Relaxed structures: GeTe

Biaxial strain was applied to GeTe in the (0001) plane. Positive strain is tensile. The atoms and the rest of the lattice relaxed, so that the only stress is the imposed one.

GeTe (R3m), +0.75% biaxial strain in the (0001) plane, relaxed in PBE:
{"group": "R3m", "cell": {"a": 4.258, "c": 10.843}, "sites": [["Ge", "3a", 0, 0, 0.9947], ["Te", "3a", 0, 0, 0.5263]]}

GeTe (R3m), +1.5% biaxial strain in the (0001) plane, relaxed in PBE:
{"group": "R3m", "cell": {"a": 4.29, "c": 10.766}, "sites": [["Ge", "3a", 0, 0, 0.9948], ["Te", "3a", 0, 0, 0.5262]]}

GeTe (R3m), +2.25% biaxial strain in the (0001) plane, relaxed in PBE:
{"group": "R3m", "cell": {"a": 4.321, "c": 10.692}, "sites": [["Ge", "3a", 0, 0, 0.9949], ["Te", "3a", 0, 0, 0.5261]]}

GeTe (R3m), +2.25% biaxial strain in the (0001) plane, other dimensions held, relaxed in PBE (doubtful):
{"group": "R3m", "cell": {"a": 4.321, "c": 10.924}, "sites": [["Ge", "3a", 0, 0, 0.9932], ["Te", "3a", 0, 0, 0.5278]]}
